Computed properties of CaBiAlO4 (C2/m)

CaBiAlO4 was built from BaBiBO4 (C2/m) by replacing Ba by Ca, then replacing B by Al.

How was it computed?
We optimised the atoms and lattice with plane-wave r2SCAN in our DFT code, keeping the symmetry. We then ran the hybrid HSE06 (our DFT code) on the result. For comparison we relaxed it with PBEsol (our DFT code).

Computing times, on virtual CPUs of a shared AMD EPYC server
Method | k-points | One run
r2SCAN (our DFT code) | 6×6×4 | 92 s on 1 CPU
PBEsol (our DFT code) | 6×6×4 | 43 s on 1 CPU
r2SCAN+D3(BJ) (our DFT code) | 6×6×4 | 82 s on 1 CPU
r2SCAN-L (VASP) | 6×6×4 | not given
HSE06 (our DFT code) | 3×3×2 | 62 s on 1 CPU
HISS (our DFT code) | 3×3×2 | 74 s on 1 CPU
HSE06+BSE (VASP) | 5×5×4 | not given
One run is the wall time to compute the 14-atom cell from scratch, at fixed geometry with those k-points, plus any analysis of its bands, orbitals and charges, which differs between methods. The time of a method with +BSE in its name includes its semilocal bands and screening, but not the run whose gap it borrows.

A machine-learned potential finds that this structure, once disturbed, distorts and gains at least 83 meV per atom. Spin-orbit coupling is left out of the properties listed below, though the crystal holds Bi.

What does the calculation predict?
Property | Method and value
Band gap (eV) | r2SCAN gives 3.95, HSE06 gives 4.91, PBEsol gives 3.39
Formation energy (eV/atom) | r2SCAN gives −2.450, PBEsol gives −2.297
Volume per atom (Å³) | r2SCAN gives 16.08, PBEsol gives 15.52
Harmonic-mean electron mass (m_e) | r2SCAN gives 0.579, PBEsol gives 0.564
Long-wavelength refractive index | r2SCAN gives 1.86, PBEsol gives 1.98

In r2SCAN the gap is indirect; the valence edge is mainly O p. Excitons were added by the Bethe-Salpeter equation (HSE06+BSE, in VASP), on PBEsol bands moved rigidly to the gap of HSE06. In tests, such excitons' binding energies lay up to 35% above those of published calculations. The ions are held still. In a polar crystal their screening weakens the real binding, at times severalfold if it is well under 1 eV. The equation's k-mesh and limited bands can put its refractive index 5% off, or 10% near the absorption edge. HSE06's gap is often 1 to 3 eV too narrow in a wide-gap crystal, and about 1 eV in a thin film, which puts the excitons too low by as much, and an index up to 15% too high. In HSE06+BSE, the lowest direct exciton's binding energy is 0.64 eV, the lowest bright exciton's energy is 4.40 eV and the mean refractive index at 589 nm is 2.04. The binding energy counts from the smallest direct gap, and that exciton is dark or weak.

What is known of its stability?
At 0 K, r2SCAN finds it unstable, with imaginary vibration at the zone centre (down to 116i cm⁻¹).

Where are the atoms?
The crystal is monoclinic (C2/m). Its primitive cell in extended XYZ format, in Å:
14
Lattice="5.5712 -2.8399 -1.1677 5.5712 2.8399 -1.1677 -2.4511 0 7.626" pbc="T T T"
Al -0.144 0 5.54
Al 8.836 0 -0.25
O -1.708 0 6.33
O 10.399 0 -1.04
O 1.187 0 6.717
O 7.504 0 -1.426
O 5.561 -1.311 3.526
O 3.131 1.311 1.764
O 3.131 -1.311 1.764
O 5.561 1.311 3.526
Ca 1.429 0 0.874
Ca 7.262 0 4.416
Bi 4.622 0 0.948
Bi 4.069 0 4.343